Al7As4Sb3 (R3m)

The starting structure is that of AlAs (F-43m), with 3/7 of the As replaced by Sb in one ordered arrangement.

Structure relaxed by PBE in the program VASP. Relaxed separately: the machine-learned potential MACE-MPA-0+D3(BJ).

Computing times, on virtual CPUs of a shared server
Method | k-points | One run
PBE (VASP) | 7×7×7 | 4.9 min on 1 CPU
MACE-MPA-0+D3(BJ) | n/a | under 1 s on 1 CPU
One run is the wall time to compute the 14-atom cell from scratch, at fixed geometry with those k-points, plus any analysis of its bands, orbitals and charges, which differs between methods.

Property | Method and value
Band gap (eV) | PBE gives 0.47
Formation energy (eV/atom) | PBE gives −0.312, MACE-MPA-0+D3(BJ) gives −0.246
Volume per atom (Å³) | PBE gives 26.34, MACE-MPA-0+D3(BJ) gives 25.08
Bulk modulus (GPa) | MACE-MPA-0+D3(BJ) gives 73
Harmonic-mean electron mass (m_e) | PBE gives 0.090
Harmonic-mean hole mass (m_e) | PBE gives 0.25

In PBE the gap is direct; the valence edge is mainly Sb p; the conduction edge is mainly As s and Al s.

The measured band gap is 1.64 eV (Zhou et al., 2016; on samples of about this composition whose sites are disordered), while PBE gives 0.47 eV.

At 0 K, MACE-MPA-0+D3(BJ) finds no imaginary vibration in a supercell of 56 atoms.

The crystal is trigonal (R3m). Its primitive cell in POSCAR format:
Al7As4Sb3
1.0
-2.1028 3.6421 0
2.1028 3.6421 0
0 -2.4281 -24.0723
Al As Sb
7 4 3
Direct
0.9966 0.9966 0.9898
0.2849 0.2849 0.8546
0.5733 0.5733 0.7198
0.8554 0.8554 0.5663
0.1437 0.1437 0.4312
0.4321 0.4321 0.2963
0.7144 0.7144 0.1431
0.3193 0.3193 0.958
0.6077 0.6077 0.823
0.1782 0.1782 0.5346
0.4665 0.4665 0.3995
0.8926 0.8926 0.6779
0.7515 0.7515 0.2544
0.0338 0.0338 0.1014